Relaxed structures: BiSb3Te6

In a sheet of BiSb3Te6, every Te atom was replaced by S or Se. Each began in the structure of BiSb3Te6, and the atoms and the in-plane lattice relaxed within its symmetry.

A sheet of BiSb3Te6, relaxed in LDA (VASP):
10
Lattice="0 4.2345 0 -7.3471 0 0 0 0 20.4071" pbc="T T F"
Te -2.434 0 6.53
Te -6.137 2.117 6.512
Sb -4.893 0 8.171
Sb -1.223 2.117 8.235
Te -3.696 2.117 10.138
Te -7.322 0 10.162
Bi -2.446 0 12.158
Sb -6.137 2.117 12.155
Te -4.968 0 13.862
Te -1.153 2.117 13.895

A sheet of BiSb3S6, relaxed in LDA (VASP):
10
Lattice="0 3.8674 0 -6.7332 0 0 0 0 19.4625" pbc="T T F"
S -2.275 0 6.508
S -5.586 1.934 6.482
Sb -4.485 0 7.859
Sb -1.142 1.934 7.955
S -0.027 0 9.693
S -3.329 1.934 9.667
Bi -2.231 0 11.49
Sb -5.631 1.934 11.536
S -4.588 0 12.955
S -1.005 1.934 12.976

A sheet of BiSb3Se6, relaxed in LDA (VASP):
10
Lattice="0 3.9966 0 -6.9353 0 0 0 0 19.8001" pbc="T T F"
Se -2.309 0 6.482
Se -5.781 1.998 6.463
Sb -4.616 0 7.967
Sb -1.159 1.998 8.042
Se -3.475 1.998 9.838
Se -6.924 0 9.862
Bi -2.307 0 11.74
Sb -5.798 1.998 11.762
Se -4.703 0 13.308
Se -1.073 1.998 13.335
